Relaxed structures: CaCl2

In CaCl2, one Cl atom in 16 was replaced by Se, Br or Te. All runs used one cell of 24 atoms, in which the atoms and the lattice relaxed.

CaCl2 (Pnnm), relaxed in PBEsol (VASP):
{"group": "Pnnm", "cell": {"a": 6.282, "b": 6.402, "c": 4.134}, "sites": [["Ca", "2a", 0, 0, 0], ["Cl", "4g", 0.2135, 0.18, 0.5]]}

Se substituting for Cl in CaCl2 (Pnnm), 1 in 16, spin-polarized, relaxed in r2SCAN (VASP):
24
Lattice="-6.5909 6.2985 0 6.4965 6.2054 0 0.0472 -6.2519 -8.3351" pbc="T T T"
Cl -4.389 1.737 -8.328
Cl 2.211 1.662 -8.329
Ca -0.046 6.241 -8.317
Cl 0.999 -1.478 -6.251
Cl 5.452 1.391 -6.251
Se -1.109 1.515 -6.251
Ca 3.278 3.106 -6.251
Ca -3.397 3.266 -6.251
Cl 1.016 4.739 -6.251
Cl -4.389 1.737 -4.175
Cl 2.211 1.662 -4.174
Cl 4.326 4.55 -4.167
Ca -0.046 6.241 -4.186
Ca 0.065 -0.046 -4.09
Cl -2.286 4.652 -4.147
Cl 1.074 4.764 -2.156
Cl -1.074 1.431 -2.055
Ca -3.26 3.125 -2.088
Ca 3.284 3.079 -2.08
Cl -1.121 7.683 -2.112
Cl -5.47 4.811 -2.012
Ca 0.018 6.206 -0.078
Cl -2.218 4.596 -0.001
Cl 4.258 4.606 -0.021

Se substituting for Cl in CaCl2 (Pnnm), 1 in 16, spin-polarized, relaxed in PBEsol (VASP):
24
Lattice="-6.4685 6.3811 0 6.3856 6.297 0 0.0414 -6.339 -8.2811" pbc="T T T"
Cl -2.014 -1.826 -8.274
Cl 2.021 1.831 -8.275
Cl -4.435 1.898 -8.279
Ca -0.034 6.331 -8.26
Cl 1.146 -1.312 -6.211
Cl 5.221 1.271 -6.211
Se -1.219 1.387 -6.211
Ca 3.208 3.14 -6.211
Ca -3.329 3.304 -6.211
Cl 1.14 4.962 -6.211
Ca -0.034 6.331 -4.161
Ca 0.054 -0.049 -4.059
Cl 2.021 1.831 -4.147
Cl -4.435 1.898 -4.143
Cl 4.372 4.471 -4.148
Cl -2.096 4.556 -4.123
Ca 3.225 3.121 -2.069
Ca -3.202 3.163 -2.072
Cl 1.195 4.979 -2.142
Cl -1.228 7.647 -2.105
Cl -1.187 1.308 -2.035
Cl -5.232 5.021 -1.998
Ca 0.012 6.29 -0.082
Cl 4.331 4.514 -0.018

Br substituting for Cl in CaCl2 (Pnnm), 1 in 16, relaxed in r2SCAN (VASP):
24
Lattice="-6.5505 6.2922 0 6.4902 6.2326 0 0.0302 -6.2624 -8.3375" pbc="T T T"
Ca 6.505 -0.03 -8.323
Cl 1.037 -1.445 -6.253
Cl 5.417 1.409 -6.253
Br -1.034 1.546 -6.253
Ca 3.238 3.113 -6.253
Ca -3.362 3.202 -6.253
Cl 1.092 4.855 -6.253
Cl -4.385 1.741 -4.164
Cl 2.202 1.658 -4.159
Cl 4.341 4.526 -4.165
Cl -2.242 4.608 -4.166
Ca -0.046 6.262 -4.183
Ca 0.04 -0.044 -4.111
Cl -1.089 1.421 -2.084
Ca -3.257 3.132 -2.085
Ca 3.263 3.102 -2.084
Cl 1.075 4.8 -2.14
Cl -1.119 7.683 -2.085
Cl -5.445 4.83 -2.029
Ca 0.01 6.218 -0.058
Cl -2.179 4.556 -0.004
Cl 4.278 4.579 -0.003
Cl 2.172 7.921 -0.01
Cl -4.416 8.003 -0.005

Br substituting for Cl in CaCl2 (Pnnm), 1 in 16, relaxed in PBEsol (VASP):
24
Lattice="-6.442 6.36 0 6.3791 6.2961 0 0.0314 -6.328 -8.2889" pbc="T T T"
Ca 6.398 -0.027 -8.273
Cl 1.155 -1.307 -6.217
Cl 5.202 1.291 -6.217
Br -1.186 1.377 -6.217
Ca 3.182 3.151 -6.217
Ca -3.304 3.251 -6.217
Cl 1.179 5.025 -6.217
Ca -0.044 6.333 -4.161
Ca 0.045 -0.047 -4.079
Cl 2.042 1.808 -4.139
Cl -4.439 1.903 -4.141
Cl 4.395 4.43 -4.139
Cl -2.084 4.527 -4.14
Cl -1.183 1.311 -2.072
Ca 3.207 3.128 -2.071
Ca -3.203 3.16 -2.073
Cl 1.185 4.986 -2.137
Cl -1.215 7.639 -2.072
Cl -5.226 5.018 -2.008
Ca 0.013 6.281 -0.066
Cl -2.015 4.462 -0.006
Cl 4.327 4.495 -0.004
Cl 2.011 8.136 -0.006
Cl -4.471 8.231 -0.004

Te substituting for Cl in CaCl2 (Pnnm), 1 in 16, spin-polarized, relaxed in r2SCAN (VASP):
24
Lattice="-6.6757 6.3788 0 6.4857 6.1919 0 0.095 -6.2854 -8.3668" pbc="T T T"
Cl -4.483 1.824 -8.361
Ca -0.111 6.265 -8.332
Cl 0.927 -1.487 -6.275
Cl 5.459 1.337 -6.275
Te -1.08 1.651 -6.275
Ca 3.289 3.091 -6.275
Ca -3.559 3.395 -6.275
Cl 1.023 4.779 -6.275
Cl 2.259 1.629 -4.178
Cl -4.483 1.824 -4.19
Cl 4.352 4.508 -4.168
Cl -2.404 4.747 -4.153
Ca -0.111 6.265 -4.218
Ca 0.125 -0.097 -4.027
Cl 1.071 4.759 -2.237
Cl -1.088 1.409 -2.054
Ca 3.307 3.049 -2.081
Ca -3.273 3.142 -2.103
Cl -1.183 7.694 -2.13
Cl -5.51 4.853 -1.946
Ca 0.03 6.189 -0.156
Cl -2.228 4.601 -0.015
Cl 4.177 4.653 -0.03
Cl 2.164 7.915 -0.006

Te substituting for Cl in CaCl2 (Pnnm), 1 in 16, spin-polarized, relaxed in PBEsol (VASP):
24
Lattice="-6.5962 6.2943 0 6.4055 6.1069 0 0.0953 -6.2006 -8.2967" pbc="T T T"
Cl -4.384 1.762 -8.281
Ca -0.108 6.17 -8.266
Cl 0.866 -1.495 -6.223
Cl 5.418 1.323 -6.223
Te -1.009 1.697 -6.223
Ca 3.258 3.051 -6.223
Ca -3.523 3.353 -6.223
Cl 0.949 4.645 -6.223
Cl -4.384 1.762 -4.164
Ca -0.108 6.17 -4.179
Cl 2.259 1.597 -4.143
Cl 4.263 4.484 -4.134
Cl -2.407 4.706 -4.117
Ca 0.122 -0.085 -4.001
Cl 1.031 4.672 -2.21
Ca 3.271 3.008 -2.061
Ca -3.23 3.102 -2.088
Cl -1.145 7.609 -2.116
Cl -1.049 1.408 -2.032
Cl -5.47 4.765 -1.939
Ca 0.026 6.116 -0.148
Cl -2.238 4.578 -0.014
Cl 4.093 4.613 -0.031
Cl 2.164 7.798 -0.005
